Relaxed structures: HfZrO4

In HfZrO4, every Zr atom was replaced by Ge or Sn. Each began in the structure of HfZrO4, and the atoms and the lattice relaxed within its symmetry.

HfZrO4 (Pmn21), relaxed in PBEsol:
{"group": "Pmn2_1", "cell": {"a": 3.306, "b": 5.539, "c": 6.463}, "sites": [["Hf", "2a", 0, 0.5027, 0.1104], ["O", "2a", 0, 0.2743, 0.8397], ["O", "2a", 0, 0.392, 0.4256], ["O", "2a", 0, 0.7734, 0.6614], ["O", "2a", 0, 0.8883, 0.0748], ["Zr", "2a", 0, 0.0037, 0.3881]]}

HfGeO4 (Pmn21), unstable to distortion according to a learned potential, relaxed in PBEsol:
{"group": "Pmn2_1", "cell": {"a": 3.283, "b": 5.936, "c": 6.438}, "sites": [["Ge", "2a", 0, 0.0396, 0.5257], ["Hf", "2a", 0, 0.4983, 0.092], ["O", "2a", 0, 0.3056, 0.3995], ["O", "2a", 0, 0.4032, 0.7749], ["O", "2a", 0, 0.7505, 0.5613], ["O", "2a", 0, 0.9025, 0.1465]]}

HfGeO4 (Pmn21), unstable to distortion according to a learned potential, relaxed in r2SCAN:
{"group": "Pmn2_1", "cell": {"a": 3.263, "b": 5.966, "c": 6.529}, "sites": [["Ge", "2a", 0, 0.0437, 0.5354], ["Hf", "2a", 0, 0.4941, 0.0887], ["O", "2a", 0, 0.3001, 0.4009], ["O", "2a", 0, 0.4102, 0.7712], ["O", "2a", 0, 0.7553, 0.5543], ["O", "2a", 0, 0.9019, 0.1495]]}

HfSnO4 (Pmn21), relaxed in PBEsol:
{"group": "Pmn2_1", "cell": {"a": 3.353, "b": 5.544, "c": 6.583}, "sites": [["Hf", "2a", 0, 0.5146, 0.1114], ["O", "2a", 0, 0.2941, 0.8316], ["O", "2a", 0, 0.3543, 0.414], ["O", "2a", 0, 0.7234, 0.6344], ["O", "2a", 0, 0.9115, 0.0952], ["Sn", "2a", 0, 0.9773, 0.4134]]}

HfSnO4 (Pmn21), relaxed in r2SCAN:
{"group": "Pmn2_1", "cell": {"a": 3.364, "b": 5.536, "c": 6.6}, "sites": [["Hf", "2a", 0, 0.5147, 0.1101], ["O", "2a", 0, 0.2909, 0.8327], ["O", "2a", 0, 0.3509, 0.4127], ["O", "2a", 0, 0.7206, 0.6326], ["O", "2a", 0, 0.914, 0.0967], ["Sn", "2a", 0, 0.9759, 0.4152]]}

HfGeO4 (Pmn21), held on the lattice of HfZrO4, relaxed in PBEsol:
{"group": "Pmn2_1", "cell": {"a": 3.306, "b": 5.539, "c": 6.463}, "sites": [["Ge", "2a", 0, 0.0049, 0.4772], ["Hf", "2a", 0, 0.5217, 0.106], ["O", "2a", 0, 0.3135, 0.4035], ["O", "2a", 0, 0.3578, 0.801], ["O", "2a", 0, 0.7242, 0.5939], ["O", "2a", 0, 0.9244, 0.1184]]}
